In4AlP4Sb (Cm)

The starting structure is that of InP (F-43m), with 1/5 of the P replaced by Sb and 1/5 of the In replaced by Al in one ordered arrangement.

How was it computed?
Structure relaxed by PBE in the program VASP. Relaxed separately: the machine-learned potential MACE-MPA-0.

Computing times, on virtual CPUs of a shared server
Method | k-points | One run
PBE (VASP) | 6×4×6 | 6.9 min on 2 CPUs
MACE-MPA-0 | n/a | under 1 s on 1 CPU
One run is the wall time to compute the 10-atom cell from scratch, at fixed geometry with those k-points, plus any analysis of its bands, orbitals and charges, which differs between methods.

The formation energy's elemental references include orthorhombic P.

Where are the atoms?
Monoclinic, Cm (No. 8), with a = 22.061 Å, b = 4.229 Å, c = 5.991 Å, β = 105.4°
Al 2a (0.7900, 0, 0.781)
P 2a (0.7020, 0, 0.940), 2a (0.1047, 0, 0.346), 2a (0.5041, 0, 0.750), 2a (0.2948, 0, 0.576)
In 2a (0.0070, 0, 0.999), 2a (0.3973, 0, 0.440), 2a (0.2042, 0, 0.194), 2a (0.6020, 0, 0.591)
Sb 2a (0.8938, 0, 0.135)

Al has 3 P at 2.38 to 2.46 and 1 Sb at 2.68 Å.

What does the calculation predict?
Property | PBE | MACE-MPA-0
Band gap (eV) | 0.02 | n/a
Formation energy (eV/atom) | −0.239 | −0.247
Volume per atom (Å³) | 26.94 | 26.88
Bulk modulus (GPa) | 55 | 66
Shear modulus (GPa) | 30 | 28
Highest TO phonon at Γ (cm⁻¹) | 399 | 405

The PBE gap is so narrow that the bands may be crossed or inverted.

What is known of its stability?
At 0 K, PBE finds no imaginary vibration at the zone centre.